Relaxed structures: La3Y2ScTe6

One point defect at a time was put into La3Y2ScTe6: Sc-on-Y antisite; Te-on-Y antisite; Te vacancy (next to 3 La, 2 Sc and 1 Y). The perfect cell has 36 atoms. Its lattice was held, and the atoms relaxed.

A neutral Sc-on-Y antisite in La3Y2ScTe6 (C2/m), 36-atom cell, relaxed in r2SCAN:
36
Lattice="-2.2347 -4.4112 8.6736 -7.4999 -2.2056 -8.647 9.7345 -6.6167 -0.0266" pbc="T T T"
Y -1.378 -6.607 -7.219
Te 1.588 -6.615 -6.334
La -4.943 -4.417 -5.742
Te -1.737 -4.345 -5.171
Sc 1.109 -8.824 -4.341
Te 3.983 -8.823 -3.563
Te -5.753 -6.621 -3.538
La -2.555 -6.576 -2.945
La -2.564 -2.245 -2.871
Te 0.64 -11.032 -2.338
Te 0.643 -6.614 -2.341
Y 3.624 -6.615 -1.457
Y -6.119 -4.415 -1.434
Te 6.609 -6.619 -0.651
Te -3.154 -8.757 -0.611
Te -3.162 -4.478 -0.572
La 0.005 -8.824 0.001
La -9.686 -6.621 0.045
La 0.003 -4.406 0.004
Te 3.156 -8.824 0.631
Te 3.157 -4.41 0.629
Te -6.499 -6.616 0.685
Y 6.121 -8.833 1.437
Sc -3.621 -6.616 1.46
Te -0.723 -6.617 2.315
Te -0.647 -2.207 2.344
La 2.552 -11.026 2.905
La 2.516 -6.614 2.889
Te 5.727 -6.615 3.529
Te -3.985 -4.476 3.539
Sc -1.115 -8.818 4.338
Sc -1.117 -4.413 4.336
Te 1.751 -8.818 5.11
La 4.941 -8.823 5.74
Te -1.593 -6.614 6.337
Y 1.375 -6.615 7.217

A neutral Sc-on-Y antisite in La3Y2ScTe6 (C2/m), 36-atom cell, relaxed in PBEsol:
36
Lattice="-2.1932 -4.3465 8.5391 -7.3906 -2.1732 -8.5207 9.5838 -6.5197 -0.0185" pbc="T T T"
Y -1.36 -6.509 -7.115
Te 1.565 -6.517 -6.233
La -4.867 -4.349 -5.661
Te -1.712 -4.277 -5.09
Sc 1.082 -8.695 -4.276
Sc 1.1 -4.345 -4.265
Te 3.911 -8.693 -3.512
Te -5.663 -6.523 -3.495
La -2.516 -6.478 -2.901
La -2.538 -2.215 -2.821
Te 0.621 -10.87 -2.305
Te 0.63 -6.519 -2.306
Y 3.571 -6.518 -1.427
Y -6.029 -4.35 -1.416
Te -3.104 -8.622 -0.607
Te 6.516 -6.523 -0.636
Te -3.113 -4.417 -0.564
La 0.005 -8.694 -0.001
La -9.529 -6.523 0.037
La 0.004 -4.342 0.002
Te 3.105 -8.696 0.628
Te 3.105 -4.344 0.626
Te -6.394 -6.52 0.672
Y 6.028 -8.704 1.421
Sc -3.564 -6.52 1.432
Te -0.712 -6.52 2.281
Te -0.629 -2.175 2.308
La 2.477 -6.518 2.843
La 2.521 -10.867 2.861
Te 5.635 -6.517 3.482
Te -3.918 -4.416 3.49
Sc -1.091 -4.345 4.271
Te 1.728 -8.69 5.027
La 4.864 -8.693 5.661
Te -1.573 -6.516 6.234
Y 1.356 -6.519 7.107

A neutral Te-on-Y antisite in La3Y2ScTe6 (C2/m), 36-atom cell, relaxed in r2SCAN:
36
Lattice="-2.2347 -4.4112 8.6736 -7.4999 -2.2056 -8.647 9.7345 -6.6167 -0.0266" pbc="T T T"
Y -1.267 -6.747 -7.291
Te 1.717 -6.653 -6.3
La -4.666 -4.318 -5.948
Te -1.607 -4.941 -4.856
Sc 1.112 -8.814 -4.399
Te 4.042 -8.818 -3.669
Te -5.686 -6.519 -3.654
La -2.373 -2.213 -3.187
La -2.633 -6.83 -2.673
Te 0.666 -10.94 -2.341
Te 0.634 -6.682 -2.307
Y 3.586 -6.607 -1.534
Y -6.068 -4.365 -1.514
Te 6.478 -6.724 -0.837
Te -3.121 -4.343 -0.704
Te -3.245 -8.682 -0.261
La 9.472 -6.53 -0.087
La -0.006 -4.439 -0.011
La -0.078 -8.85 0.086
Te -6.981 -6.653 0.194
Te 3.171 -8.794 0.582
Te 3.185 -4.447 0.573
Y 6.2 -8.785 1.4
Te -0.513 -2.179 2.299
Te -4.655 -6.585 2.394
Te -0.655 -6.589 2.35
La 2.813 -11.132 2.721
La 2.588 -6.614 2.928
Te 5.763 -6.633 3.553
Te 5.902 -10.504 3.831
Sc -1.052 -8.85 4.305
Sc -1.041 -4.391 4.32
Te 1.808 -8.938 4.963
La 4.865 -8.591 6.002
Te -1.516 -6.631 6.313
Y 1.511 -6.695 7.039

A neutral Te-on-Y antisite in La3Y2ScTe6 (C2/m), 36-atom cell, relaxed in PBEsol:
36
Lattice="-2.1932 -4.3465 8.5391 -7.3906 -2.1732 -8.5207 9.5838 -6.5197 -0.0185" pbc="T T T"
Y -1.269 -6.684 -7.184
Te 1.687 -6.546 -6.198
La -4.605 -4.268 -5.854
Te -1.563 -4.854 -4.817
Sc 1.09 -8.69 -4.309
Te 3.981 -8.678 -3.639
Te -5.595 -6.434 -3.607
La -2.359 -2.208 -3.113
La -2.601 -6.696 -2.634
Te 0.631 -10.799 -2.295
Te 0.606 -6.57 -2.286
Y 3.523 -6.508 -1.527
Y -5.985 -4.282 -1.516
Te 6.388 -6.635 -0.839
Te -3.09 -4.308 -0.642
Te -3.195 -8.536 -0.239
La 9.345 -6.461 -0.058
La 0.001 -4.366 -0.009
La -0.057 -8.7 0.076
Te -6.823 -6.554 0.194
Te 3.126 -8.658 0.563
Te 3.139 -4.378 0.555
Y 6.101 -8.629 1.394
Te -4.53 -6.494 2.33
Te -0.699 -6.491 2.307
Te -0.499 -2.152 2.289
La 2.778 -10.963 2.668
La 2.532 -6.51 2.842
Te 5.655 -6.531 3.536
Te -3.768 -3.861 3.787
Sc -1.015 -8.698 4.27
Sc -1.014 -4.333 4.27
Te 1.806 -8.805 4.861
La 4.79 -8.472 5.914
Te -1.5 -6.518 6.232
Y 1.474 -6.613 6.927

A neutral Te vacancy (next to 3 La, 2 Sc and 1 Y) in La3Y2ScTe6 (C2/m), 36-atom cell, relaxed in r2SCAN:
35
Lattice="-2.2347 -4.4112 8.6736 -7.4999 -2.2056 -8.647 9.7345 -6.6167 -0.0266" pbc="T T T"
Y -1.409 -6.618 -7.208
Te 1.602 -6.624 -6.355
La -4.899 -4.417 -5.733
Te -1.696 -4.384 -5.134
Sc 1.076 -8.821 -4.369
Sc 1.098 -4.547 -4.242
Te 3.957 -8.818 -3.568
Te -5.769 -6.642 -3.56
La -2.564 -6.57 -2.923
La -2.566 -2.213 -2.919
Te 0.62 -10.964 -2.266
Te 0.63 -6.651 -2.319
Y 3.611 -6.585 -1.465
Y -6.101 -4.438 -1.448
Te -3.143 -8.839 -0.665
Te 6.597 -6.622 -0.652
Te -3.142 -4.394 -0.625
La -0.01 -8.771 0.037
La 0.005 -4.391 -0.035
La 0.036 -0.049 -0.001
Te 3.151 -8.83 0.613
Te 3.137 -4.407 0.634
Te -6.542 -6.616 0.672
Y 6.103 -8.82 1.446
Y -3.586 -6.622 1.426
Te -0.635 -2.23 2.345
La 2.604 -11.024 2.92
La 2.519 -6.618 2.872
Te 5.692 -6.613 3.534
Te -3.926 -4.448 3.546
Sc -1.15 -4.255 4.479
Te 1.732 -8.805 5.082
La 4.928 -8.865 5.703
Te -1.578 -6.631 6.271
Y 1.373 -6.624 7.227

A neutral Te vacancy (next to 3 La, 2 Sc and 1 Y) in La3Y2ScTe6 (C2/m), 36-atom cell, relaxed in PBEsol:
35
Lattice="-2.1932 -4.3465 8.5391 -7.3906 -2.1732 -8.5207 9.5838 -6.5197 -0.0185" pbc="T T T"
Y -1.385 -6.517 -7.104
Te 1.577 -6.535 -6.25
La -4.832 -4.349 -5.653
Te -1.683 -4.323 -5.044
Sc 1.048 -8.691 -4.295
Sc 1.076 -4.49 -4.171
Te 3.89 -8.688 -3.514
Te -5.675 -6.543 -3.516
La -2.526 -6.483 -2.87
La -2.531 -2.178 -2.871
Te 0.613 -6.56 -2.267
Te 0.607 -10.805 -2.239
Y 3.557 -6.488 -1.436
Y -6.011 -4.372 -1.424
Te -3.091 -8.705 -0.656
Te 6.497 -6.524 -0.641
Te -3.09 -4.333 -0.619
La 0.011 -4.294 -0.057
La -0.007 -8.681 0.024
La 0.034 -0.043 -0.008
Te 3.1 -8.698 0.609
Te 3.086 -4.342 0.632
Te -6.448 -6.52 0.66
Y 6.015 -8.689 1.425
Y -3.546 -6.527 1.403
Te -0.617 -2.194 2.308
La 2.505 -6.523 2.832
La 2.561 -10.861 2.87
Te 5.606 -6.514 3.489
Te -3.871 -4.378 3.495
Sc -1.126 -4.195 4.405
Te 1.713 -8.676 5
La 4.856 -8.726 5.631
Te -1.551 -6.529 6.16
Y 1.359 -6.526 7.117
